Relaxed structures: BiGaO3

The amount of Al in BiGaO3 was varied, by putting it in place of one Ga atom in cells of 40 and 20 atoms. In each cell the atoms and the lattice relaxed.

BiGaO3 (Pcca), relaxed in r2SCAN+D4:
{"group": "Pcca", "cell": {"a": 5.41, "b": 5.135, "c": 9.89}, "sites": [["Bi", "4d", 0.25, 0, 0.3877], ["Ga", "4e", 0.25, 0.5, 0.1416], ["O", "4c", 0, 0.3624, 0.75], ["O", "8f", 0.0962, 0.2309, 0.0516]]}

Al substituting for Ga in BiGaO3 (Pcca), 12.5% Al, relaxed in HSE06:
40
Lattice="-5.4356 -5.1203 0 5.4227 -5.1066 0 0.0065 5.1135 10.0423" pbc="T T T"
O 0.532 -9.044 0.546
O -3.266 -6.299 0.546
O 2.173 -6.287 0.53
O 0.528 -3.937 0.53
Bi -1.354 -5.113 1.087
Bi 4.056 -5.111 1.087
Ga 1.374 -7.674 1.465
Ga 1.327 -2.55 1.465
O 0.002 -6.966 2.518
O 2.699 -3.257 2.518
O -2.671 -3.209 2.539
O -0.05 -1.908 2.539
Al -1.361 -2.558 3.56
Ga 4.069 -2.552 3.571
Bi 1.351 -5.112 3.934
Bi 1.357 0.002 3.938
O -0.579 -3.9 4.449
O -2.142 -1.217 4.449
O 3.251 -1.17 4.491
O -0.536 1.173 4.491
O 0.53 -6.285 5.542
O -3.27 -3.936 5.537
O 2.172 -3.938 5.542
O 0.549 -1.18 5.537
Bi -1.358 -5.082 6.075
Bi -1.363 -0.035 6.075
Ga -4.091 -2.565 6.469
Ga 1.37 -2.552 6.469
O 0 -3.251 7.525
O -2.722 -1.866 7.525
O 2.718 -1.84 7.535
O -0.004 1.843 7.535
Ga -1.361 -2.558 8.596
Ga -1.354 2.555 8.601
Bi -4.072 -0.005 8.982
Bi 1.357 0.002 8.96
O -0.543 -1.175 9.514
O -2.183 1.185 9.533
O 3.257 1.178 9.514
O -0.525 3.925 9.533

Al substituting for Ga in BiGaO3 (Pcca), 12.5% Al, relaxed in PBEsol:
40
Lattice="-5.4183 -5.1406 0 5.4063 -5.1278 0 0.006 5.1342 9.8968" pbc="T T T"
O 0.509 -9.078 0.534
O -3.233 -6.328 0.534
O 2.191 -6.315 0.521
O 0.503 -3.951 0.521
Bi -1.356 -5.136 1.125
Bi 4.051 -5.129 1.125
Ga 1.373 -7.706 1.42
Ga 1.321 -2.559 1.42
O 0.003 -6.963 2.478
O -2.663 -3.255 2.503
O 2.691 -3.303 2.478
O -0.049 -1.882 2.503
Al -1.356 -2.569 3.533
Ga 4.056 -2.562 3.538
Bi 1.347 -5.133 3.833
Bi 1.353 0.002 3.823
O -0.554 -3.917 4.387
O -2.158 -1.22 4.387
O 3.218 -1.179 4.426
O -0.512 1.182 4.426
O 0.505 -6.315 5.468
O 2.189 -3.95 5.468
O -3.236 -3.948 5.451
O 0.524 -1.189 5.451
Bi -1.353 -5.106 6.044
Bi -1.359 -0.032 6.044
Ga -4.08 -2.58 6.355
Ga 1.368 -2.558 6.355
O 0.004 -3.295 7.417
O -2.716 -1.842 7.417
O 2.715 -1.81 7.423
O -0.009 1.813 7.423
Ga -1.356 -2.569 8.494
Ga -1.35 2.566 8.5
Bi -4.059 -0.005 8.791
Bi 1.353 0.002 8.779
O -0.521 -1.179 9.373
O -2.205 1.196 9.397
O 3.228 1.182 9.373
O -0.495 3.935 9.397

Al substituting for Ga in BiGaO3 (Pcca), 12.5% Al, relaxed in r2SCAN:
40
Lattice="-5.4279 -5.1369 0 5.4132 -5.1214 0 0.0073 5.1292 9.9603" pbc="T T T"
O 0.521 -9.069 0.534
O -3.254 -6.322 0.534
O 2.177 -6.308 0.521
O 0.519 -3.947 0.521
Bi -1.355 -5.132 1.112
Bi 4.05 -5.122 1.112
Ga 1.372 -7.699 1.435
Ga 1.323 -2.556 1.435
O 0.001 -6.991 2.496
O 2.694 -3.264 2.496
O -2.668 -3.221 2.518
O -0.05 -1.912 2.518
Al -1.359 -2.567 3.545
Ga 4.062 -2.559 3.557
Bi 1.348 -5.127 3.87
Bi 1.355 0.002 3.872
O -0.573 -3.911 4.418
O -2.145 -1.222 4.418
O 3.238 -1.176 4.46
O -0.528 1.18 4.46
O 0.521 -6.308 5.493
O -3.259 -3.948 5.488
O 2.175 -3.947 5.493
O 0.541 -1.185 5.488
Bi -1.356 -5.099 6.062
Bi -1.362 -0.034 6.062
Ga -4.086 -2.576 6.402
Ga 1.368 -2.557 6.402
O 0.001 -3.259 7.463
O -2.719 -1.874 7.463
O 2.715 -1.844 7.473
O -0.005 1.848 7.473
Ga -1.359 -2.567 8.542
Ga -1.351 2.563 8.549
Bi -4.065 -0.006 8.871
Bi 1.355 0.002 8.853
O -0.535 -1.18 9.438
O 3.246 1.184 9.438
O -2.19 1.192 9.461
O -0.513 3.934 9.461

Al substituting for Ga in BiGaO3 (Pcca), 25% Al, relaxed in HSE06:
20
Lattice="-0.0122 -5.0994 0 -5.417 -0.0128 0 0 0 -10.0352" pbc="T T T"
O -4.886 -3.936 -9.489
O -3.251 -1.183 -9.489
Bi -1.354 -0.003 -8.938
Ga -4.069 -2.559 -8.555
O -2.679 -3.202 -7.491
O -0.041 -1.904 -7.491
Al -1.36 -2.553 -6.477
Bi -4.063 -0.01 -6.112
O -0.583 -3.896 -5.591
O -2.137 -1.21 -5.591
O -3.268 -3.936 -4.51
O -4.869 -1.183 -4.51
Bi -1.354 -0.003 -3.983
Ga -4.069 -2.559 -3.571
O -0.009 -3.252 -2.514
O -2.711 -1.853 -2.514
Ga -1.36 -2.553 -1.438
Bi -4.063 -0.01 -1.067
O -2.185 -3.925 -0.511
O -0.536 -1.181 -0.511

Al substituting for Ga in BiGaO3 (Pcca), 25% Al, relaxed in PBEsol:
20
Lattice="-0.0112 -5.1244 0 -5.3985 -0.0119 0 0 0 -9.8858" pbc="T T T"
O -4.893 -3.952 -9.35
O -3.216 -1.19 -9.35
Bi -1.35 -0.003 -8.749
Ga -4.054 -2.571 -8.453
O -2.67 -3.249 -7.381
O -0.041 -1.881 -7.381
Al -1.355 -2.565 -6.358
Bi -4.049 -0.009 -6.073
O -0.557 -3.916 -5.508
O -2.154 -1.214 -5.508
O -3.232 -3.949 -4.443
O -4.876 -1.193 -4.443
Bi -1.35 -0.003 -3.867
Ga -4.054 -2.571 -3.538
O -0.011 -3.302 -2.477
O -2.7 -1.829 -2.477
Ga -1.355 -2.565 -1.392
Bi -4.049 -0.009 -1.107
O -2.201 -3.941 -0.502
O -0.51 -1.189 -0.502

Al substituting for Ga in BiGaO3 (Pcca), 25% Al, relaxed in r2SCAN:
20
Lattice="-0.0139 -5.1158 0 -5.409 -0.0147 0 0 0 -9.9579" pbc="T T T"
O -4.889 -3.947 -9.422
O -3.239 -1.191 -9.422
Bi -1.352 -0.004 -8.838
Ga -4.064 -2.569 -8.507
O -2.677 -3.212 -7.434
O -0.042 -1.911 -7.434
Al -1.359 -2.562 -6.415
Bi -4.057 -0.011 -6.094
O -0.578 -3.907 -5.543
O -2.14 -1.216 -5.543
O -3.259 -3.948 -4.476
O -4.868 -1.19 -4.476
Bi -1.352 -0.004 -3.917
Ga -4.064 -2.569 -3.556
O -0.011 -3.262 -2.494
O -2.707 -1.861 -2.494
Ga -1.359 -2.562 -1.41
Bi -4.057 -0.011 -1.094
O -2.191 -3.936 -0.504
O -0.527 -1.187 -0.504

Al substituting for Ga in BiGaO3 (Pcca), 25% Al, relaxed in r2SCAN+D4:
20
Lattice="-0.0141 -5.1108 0 -5.3883 -0.015 0 0 0 -9.8801" pbc="T T T"
O -4.876 -3.944 -9.354
O -3.22 -1.189 -9.354
Bi -1.347 -0.004 -8.753
Ga -4.048 -2.567 -8.451
O -2.667 -3.211 -7.377
O -0.041 -1.908 -7.377
Al -1.354 -2.559 -6.357
Bi -4.041 -0.011 -6.062
O -0.571 -3.904 -5.495
O -2.137 -1.214 -5.495
O -3.242 -3.946 -4.445
O -4.855 -1.187 -4.445
Bi -1.347 -0.004 -3.87
Ga -4.048 -2.567 -3.537
O -0.012 -3.259 -2.475
O -2.697 -1.859 -2.475
Ga -1.354 -2.559 -1.39
Bi -4.041 -0.011 -1.102
O -2.189 -3.934 -0.496
O -0.519 -1.184 -0.496
